Relaxed structures: YNbO4

Hydrostatic pressure was applied to YNbO4. The atoms and the lattice relaxed at each pressure.

YNbO4 (P-4m2), at 4 GPa, relaxed in PBEsol (VASP):
{"group": "P-4m2", "cell": {"a": 3.536, "c": 5.291}, "sites": [["Nb", "1c", 0.5, 0.5, 0.5], ["O", "2g", 0, 0.5, 0.3185], ["O", "2g", 0, 0.5, 0.7659], ["Y", "1a", 0, 0, 0]]}

YNbO4 (P-4m2), at 4 GPa, relaxed in PBE (GPAW):
{"group": "P-4m2", "cell": {"a": 3.563, "c": 5.369}, "sites": [["Nb", "1c", 0.5, 0.5, 0.5], ["O", "2g", 0, 0.5, 0.3255], ["O", "2g", 0, 0.5, 0.7716], ["Y", "1a", 0, 0, 0]]}

YNbO4 (P-4m2), at 8 GPa, relaxed in PBEsol (VASP):
{"group": "P-4m2", "cell": {"a": 3.518, "c": 5.242}, "sites": [["Nb", "1c", 0.5, 0.5, 0.5], ["O", "2g", 0, 0.5, 0.3139], ["O", "2g", 0, 0.5, 0.7629], ["Y", "1a", 0, 0, 0]]}

YNbO4 (P-4m2), at 8 GPa, relaxed in PBE (GPAW):
{"group": "P-4m2", "cell": {"a": 3.544, "c": 5.311}, "sites": [["Nb", "1c", 0.5, 0.5, 0.5], ["O", "2g", 0, 0.5, 0.3204], ["O", "2g", 0, 0.5, 0.7683], ["Y", "1a", 0, 0, 0]]}

YNbO4 (P-4m2), at 12 GPa, relaxed in PBE (GPAW):
{"group": "P-4m2", "cell": {"a": 3.527, "c": 5.261}, "sites": [["Nb", "1c", 0.5, 0.5, 0.5], ["O", "2g", 0, 0.5, 0.3157], ["O", "2g", 0, 0.5, 0.7651], ["Y", "1a", 0, 0, 0]]}
